Relaxed structures: V2O5

Sheets with different numbers of (001) layers were taken from layered V2O5, stacked as in the bulk. Each sheet stands free in vacuum, and its atoms and in-plane lattice relaxed.

V2O5 (C2/m), relaxed in HSE06+D3 (VASP):
{"group": "C2/m", "cell": {"a": 11.312, "b": 3.543, "c": 4.564, "beta": 90.89}, "sites": [["O", "2a", 0, 0, 0], ["O", "4i", 0.1427, 0, 0.5464], ["O", "4i", 0.1817, 0.5, 0.9924], ["V", "4i", 0.1481, 0, 0.889]]}

V2O5 (C2/m), relaxed in rVV10 (our DFT code) (doubtful: it relaxed to a cell whose proportions differ from the given one's by over 8%):
{"group": "C2/m", "cell": {"a": 11.676, "b": 3.568, "c": 4.342, "beta": 90.23}, "sites": [["O", "2a", 0, 0, 0], ["O", "4i", 0.1451, 0, 0.4788], ["O", "4i", 0.1812, 0.5, 0.0009], ["V", "4i", 0.1474, 0, 0.1107]]}

V2O5 (C2/m), relaxed in r2SCAN+D3(BJ) (our DFT code):
{"group": "C2/m", "cell": {"a": 11.483, "b": 3.538, "c": 4.29, "beta": 90.24}, "sites": [["O", "2a", 0, 0, 0], ["O", "4i", 0.146, 0, 0.4772], ["O", "4i", 0.1813, 0.5, 0.002], ["V", "4i", 0.1482, 0, 0.11]]}

A sheet of V2O5 (C2/m), 1 layer, relaxed in HSE06+D3 (VASP):
7
Lattice="5.8383 -0.0603 0 -1.0529 3.4054 0 0 0 17.1245" pbc="T T F"
O 1.575 0.487 6.444
V 1.596 0.494 8
O 1.402 2.299 8.495
O 0 0 8.562
O 3.383 1.046 8.63
V 3.189 2.852 9.125
O 3.21 2.858 10.681

A sheet of V2O5 (C2/m), 1 layer, relaxed in rVV10 (our DFT code):
7
Lattice="5.9798 -0.0236 0 -1.0569 3.4182 0 0 0 17.1245" pbc="T T F"
O 1.599 0.495 6.415
V 1.625 0.502 7.998
O 1.441 2.318 8.531
O 0 0 8.562
O 3.482 1.077 8.593
V 3.298 2.892 9.127
O 3.323 2.9 10.71

A sheet of V2O5 (C2/m), 1 layer, relaxed in r2SCAN+D3(BJ) (our DFT code):
7
Lattice="5.8875 -0.0365 0 -1.0481 3.3898 0 0 0 17.1245" pbc="T T F"
O 1.587 0.491 6.445
V 1.607 0.497 8.006
O 1.415 2.294 8.526
O 0 0 8.562
O 3.424 1.059 8.599
V 3.233 2.856 9.119
O 3.253 2.863 10.68

A sheet of V2O5 (C2/m), 1 layer, relaxed in LDA (CP2K):
7
Lattice="5.8364 -0.0355 0 -1.0386 3.3591 0 0 0 17.1245" pbc="T T F"
O 1.57 0.485 6.439
V 1.595 0.493 8.004
O 1.407 2.275 8.515
O 0 0 8.562
O 3.391 1.048 8.61
V 3.203 2.83 9.121
O 3.228 2.838 10.685

A sheet of V2O5 (C2/m), 2 layers, relaxed in HSE06+D3 (VASP):
14
Lattice="5.8605 -0.0505 0 -1.0513 3.4 0 0 0 21.5214" pbc="T T F"
O 1.684 0.521 6.379
V 1.623 0.502 7.932
O 4.782 3.341 8.337
O 1.431 2.305 8.433
O 3.415 1.056 8.56
V 3.241 2.865 9.013
O 3.36 2.902 10.574
O 1.463 0.452 10.947
V 1.582 0.489 12.508
O 1.408 2.298 12.962
O 3.392 1.049 13.089
O 0.041 0.013 13.185
V 3.2 2.852 13.589
O 3.139 2.833 15.143

A sheet of V2O5 (C2/m), 2 layers, relaxed in rVV10 (our DFT code):
14
Lattice="5.9948 -0.0231 0 -1.0593 3.4259 0 0 0 21.5214" pbc="T T F"
O 1.709 0.528 6.464
V 1.621 0.501 8.043
O 4.863 3.38 8.387
O 1.445 2.324 8.56
O 3.482 1.077 8.651
V 3.317 2.902 9.115
O 3.473 2.951 10.707
O 1.477 0.457 10.814
V 1.632 0.505 12.406
O 1.468 2.331 12.871
O 3.504 1.084 12.961
O 0.087 0.027 13.134
V 3.328 2.906 13.478
O 3.241 2.879 15.058

A sheet of V2O5 (C2/m), 2 layers, relaxed in r2SCAN+D3(BJ) (our DFT code):
14
Lattice="5.9044 -0.035 0 -1.0502 3.3966 0 0 0 21.5214" pbc="T T F"
O 1.691 0.523 6.525
V 1.604 0.496 8.082
O 4.783 3.339 8.421
O 1.421 2.3 8.583
O 3.428 1.06 8.679
V 3.253 2.866 9.134
O 3.399 2.912 10.705
O 1.469 0.454 10.817
V 1.616 0.5 12.388
O 1.441 2.306 12.843
O 3.447 1.066 12.939
O 0.085 0.026 13.1
V 3.265 2.87 13.44
O 3.177 2.843 14.996

A sheet of V2O5 (C2/m), 2 layers, relaxed in LDA (CP2K):
14
Lattice="5.8831 -0.0293 0 -1.0433 3.3741 0 0 0 21.5214" pbc="T T F"
O 1.69 0.523 6.666
V 1.586 0.491 8.226
O 4.746 3.316 8.501
O 1.425 2.289 8.694
O 3.411 1.055 8.799
V 3.237 2.849 9.232
O 1.449 0.448 10.711
O 3.405 2.901 10.81
V 1.617 0.5 12.289
O 1.443 2.295 12.722
O 3.429 1.06 12.828
O 0.108 0.033 13.02
V 3.267 2.859 13.296
O 3.163 2.826 14.855
